Relaxed structures: In2GaAlP4

Superlattices of In2GaAlP4 and In2GaAlAs4 were built with (001) interfaces. Each has n planes of P and then n of As, and n was varied. Indices refer to the conventional cell of the ordered crystal (Cm). Each stands free: its atoms and lattice relaxed, so the two kinds of layer share one in-plane lattice. The two pure crystals are given unstrained, in the same structure.

In2GaAlAs2P2 (Cm), 2 + 2 superlattice, relaxed in PBEsol:
{"group": "Cm", "cell": {"a": 13.554, "b": 4.081, "c": 7.061, "beta": 100.08}, "sites": [["Al", "2a", 0.0023, 0, 0.9929], ["As", "2a", 0.1798, 0.5, 0.562], ["As", "2a", 0.4436, 0.5, 0.3124], ["Ga", "2a", 0.4971, 0, 0.5073], ["In", "2a", 0.2469, 0.5, 0.2426], ["In", "2a", 0.2552, 0, 0.7576], ["P", "2a", 0.1787, 0, 0.0567], ["P", "2a", 0.4464, 0, 0.8184]]}

In2GaAlAs2P2 (Cm), 4 + 4 superlattice, relaxed in PBEsol:
{"group": "Cm", "cell": {"a": 13.551, "b": 4.081, "c": 14.124, "beta": 100.06}, "sites": [["Al", "2a", 0.0043, 0, 0.502], ["Al", "2a", 0.4966, 0.5, 0.9983], ["As", "2a", 0.0542, 0, 0.3389], ["As", "2a", 0.0589, 0.5, 0.5985], ["As", "2a", 0.3178, 0, 0.2149], ["As", "2a", 0.3226, 0.5, 0.4731], ["Ga", "2a", 0, 0.5, 0.7577], ["Ga", "2a", 0.0003, 0.5, 0.2418], ["In", "2a", 0.2426, 0.5, 0.1171], ["In", "2a", 0.248, 0, 0.8758], ["In", "2a", 0.2498, 0, 0.374], ["In", "2a", 0.2555, 0.5, 0.6328], ["P", "2a", 0.0512, 0.5, 0.0864], ["P", "2a", 0.0558, 0, 0.8459], ["P", "2a", 0.3189, 0.5, 0.9673], ["P", "2a", 0.3235, 0, 0.7255]]}
